Relaxed structures: TlYS2

One point defect at a time was put into TlYS2: S vacancy; Y-on-Tl antisite; Cu interstitial. The perfect cell has 28 atoms. Its lattice was held, and the atoms relaxed.

A neutral S vacancy in TlYS2 (R-3m), 28-atom cell, relaxed in r2SCAN (VASP):
{"group": "R3", "cell": {"a": 10.63, "c": 22.493}, "sites": [["S", "3a", 0, 0, 0.2692], ["S", "9b", 0.0448, 0.2382, 0.4006], ["S", "9b", 0.0527, 0.2391, 0.9343], ["S", "9b", 0.1448, 0.7166, 0.7339], ["S", "9b", 0.1492, 0.7143, 0.2728], ["Tl", "3a", 0, 0, 0.5034], ["Tl", "9b", 0.0584, 0.2426, 0.169], ["Tl", "9b", 0.1584, 0.7111, 0.4879], ["Y", "3a", 0, 0, 0.0004], ["Y", "9b", 0.0509, 0.2525, 0.6643], ["Y", "9b", 0.1397, 0.7105, 0.0016]]}

A neutral S vacancy in TlYS2 (R-3m), 28-atom cell, relaxed in PBEsol (VASP):
{"group": "R3", "cell": {"a": 10.48, "c": 22.109}, "sites": [["S", "3a", 0, 0, 0.7317], ["S", "9b", 0.0473, 0.815, 0.3957], ["S", "9b", 0.0504, 0.8113, 0.9316], ["S", "9b", 0.1396, 0.428, 0.265], ["S", "9b", 0.1469, 0.4278, 0.7333], ["Tl", "3a", 0, 0, 0.4975], ["Tl", "9b", 0.0445, 0.8256, 0.1781], ["Tl", "9b", 0.1487, 0.4246, 0.4975], ["Y", "3a", 0, 0, 0.9991], ["Y", "9b", 0.0438, 0.8063, 0.6649], ["Y", "9b", 0.1323, 0.415, 0.0025]]}

A neutral Y-on-Tl antisite in TlYS2 (R-3m), 28-atom cell, relaxed in r2SCAN (VASP):
{"group": "R-3", "cell": {"a": 10.63, "c": 22.493}, "sites": [["S", "6c", 0, 0, 0.2712], ["S", "18f", 0.042, 0.2255, 0.4073], ["S", "18f", 0.0524, 0.2423, 0.9351], ["Tl", "18f", 0.046, 0.2318, 0.167], ["Y", "3a", 0, 0, 0], ["Y", "3b", 0, 0, 0.5], ["Y", "18f", 0.0436, 0.2373, 0.6649]]}

A neutral Y-on-Tl antisite in TlYS2 (R-3m), 28-atom cell, relaxed in PBEsol (VASP):
{"group": "R-3", "cell": {"a": 10.48, "c": 22.109}, "sites": [["S", "6c", 0, 0, 0.2296], ["S", "18f", 0.0411, 0.8167, 0.91], ["S", "18f", 0.053, 0.8103, 0.4339], ["Tl", "18f", 0.0437, 0.8153, 0.6669], ["Y", "3a", 0, 0, 0], ["Y", "3b", 0, 0, 0.5], ["Y", "18f", 0.0425, 0.8054, 0.1648]]}

A neutral Cu interstitial in TlYS2 (R-3m), 28-atom cell, relaxed in r2SCAN (VASP):
{"group": "R3", "cell": {"a": 10.63, "c": 22.493}, "sites": [["Cu", "3a", 0, 0, 0.586], ["S", "3a", 0, 0, 0.2627], ["S", "3a", 0, 0, 0.7343], ["S", "9b", 0.0435, 0.2356, 0.933], ["S", "9b", 0.0453, 0.2318, 0.3942], ["S", "9b", 0.139, 0.7085, 0.7306], ["S", "9b", 0.15, 0.7138, 0.2667], ["Tl", "3a", 0, 0, 0.4711], ["Tl", "9b", 0.0463, 0.2398, 0.1654], ["Tl", "9b", 0.1405, 0.7124, 0.4996], ["Y", "3a", 0, 0, 0.9988], ["Y", "9b", 0.0509, 0.2425, 0.6697], ["Y", "9b", 0.1408, 0.7144, 0.9936]]}

A neutral Cu interstitial in TlYS2 (R-3m), 28-atom cell, relaxed in PBEsol (VASP):
{"group": "R3", "cell": {"a": 10.48, "c": 22.109}, "sites": [["Cu", "3a", 0, 0, 0.4082], ["S", "3a", 0, 0, 0.2578], ["S", "3a", 0, 0, 0.7329], ["S", "9b", 0.0424, 0.8057, 0.9285], ["S", "9b", 0.0481, 0.8143, 0.3969], ["S", "9b", 0.1423, 0.4317, 0.7303], ["S", "9b", 0.1448, 0.4323, 0.2653], ["Tl", "3a", 0, 0, 0.5243], ["Tl", "9b", 0.0463, 0.8081, 0.1612], ["Tl", "9b", 0.1405, 0.428, 0.4959], ["Y", "3a", 0, 0, 0.9951], ["Y", "9b", 0.0473, 0.8068, 0.667], ["Y", "9b", 0.1435, 0.4259, 0.9925]]}
